Relaxed structures: ScGe2SbTe5

In ScGe2SbTe5, one Te atom in 20 (next to 3 Sc) was replaced by As, Br or Bi. All runs used one cell of 36 atoms, in which the atoms and the lattice relaxed.

As substituting for Te (next to 3 Sc) in ScGe2SbTe5 (P3m1), 1 in 20, relaxed in rVV10:
{"group": "P3m1", "cell": {"a": 8.54, "c": 17.12}, "sites": [["As", "1a", 0, 0, 0.4048], ["Ge", "1a", 0, 0, 0.1012], ["Ge", "1b", "1/3", "2/3", 0.8903], ["Ge", "3d", 0.0062, 0.5031, 0.106], ["Ge", "3d", 0.3367, 0.1683, 0.895], ["Sb", "1c", "2/3", "1/3", 0.6626], ["Sb", "3d", 0.165, 0.33, 0.6683], ["Sc", "1c", "2/3", "1/3", 0.3216], ["Sc", "3d", 0.1571, 0.3143, 0.3258], ["Te", "1a", 0, 0, 0.8028], ["Te", "1b", "1/3", "2/3", 0.2237], ["Te", "1b", "1/3", "2/3", 0.5711], ["Te", "1c", "2/3", "1/3", 0.0111], ["Te", "3d", 0.0001, 0.5, 0.4122], ["Te", "3d", 0.1672, 0.3345, 0.01], ["Te", "3d", 0.3269, 0.1635, 0.5652], ["Te", "3d", 0.334, 0.167, 0.2201], ["Te", "3d", 0.5008, 0.0017, 0.801]]}

Br substituting for Te (next to 3 Sc) in ScGe2SbTe5 (P3m1), 1 in 20, relaxed in rVV10:
{"group": "P3m1", "cell": {"a": 8.552, "c": 17.389}, "sites": [["Br", "1a", 0, 0, 0.3993], ["Ge", "1a", 0, 0, 0.1007], ["Ge", "1b", "1/3", "2/3", 0.893], ["Ge", "3d", 0.3317, 0.1659, 0.8926], ["Ge", "3d", 0.5007, 0.0014, 0.0985], ["Sb", "1c", "2/3", "1/3", 0.671], ["Sb", "3d", 0.1673, 0.3346, 0.6722], ["Sc", "1c", "2/3", "1/3", 0.3203], ["Sc", "3d", 0.1697, 0.3394, 0.3188], ["Te", "1a", 0, 0, 0.8036], ["Te", "1b", "1/3", "2/3", 0.2205], ["Te", "1b", "1/3", "2/3", 0.5749], ["Te", "1c", "2/3", "1/3", 0.0096], ["Te", "3d", 0.0008, 0.5004, 0.4115], ["Te", "3d", 0.1665, 0.3331, 0.0094], ["Te", "3d", 0.3298, 0.1649, 0.5755], ["Te", "3d", 0.3316, 0.1658, 0.2206], ["Te", "3d", 0.5004, 0.0008, 0.8033]]}

Bi substituting for Te (next to 3 Sc) in ScGe2SbTe5 (P3m1), 1 in 20, relaxed in rVV10 (doubtful):
{"group": "P3m1", "cell": {"a": 8.549, "c": 17.339}, "sites": [["Bi", "1a", 0, 0, 0.4218], ["Ge", "1a", 0, 0, 0.1014], ["Ge", "1b", "1/3", "2/3", 0.8912], ["Ge", "3d", 0.3344, 0.1672, 0.8923], ["Ge", "3d", 0.5002, 0.0004, 0.1009], ["Sb", "1c", "2/3", "1/3", 0.6669], ["Sb", "3d", 0.1654, 0.3309, 0.6683], ["Sc", "1c", "2/3", "1/3", 0.3207], ["Sc", "3d", 0.1693, 0.3386, 0.3202], ["Te", "1a", 0, 0, 0.8024], ["Te", "1b", "1/3", "2/3", 0.2204], ["Te", "1b", "1/3", "2/3", 0.5722], ["Te", "1c", "2/3", "1/3", 0.0096], ["Te", "3d", 0.167, 0.334, 0.0106], ["Te", "3d", 0.3277, 0.1638, 0.5681], ["Te", "3d", 0.3308, 0.1654, 0.2223], ["Te", "3d", 0.5006, 0.0011, 0.8026], ["Te", "3d", 0.5006, 0.0012, 0.4126]]}
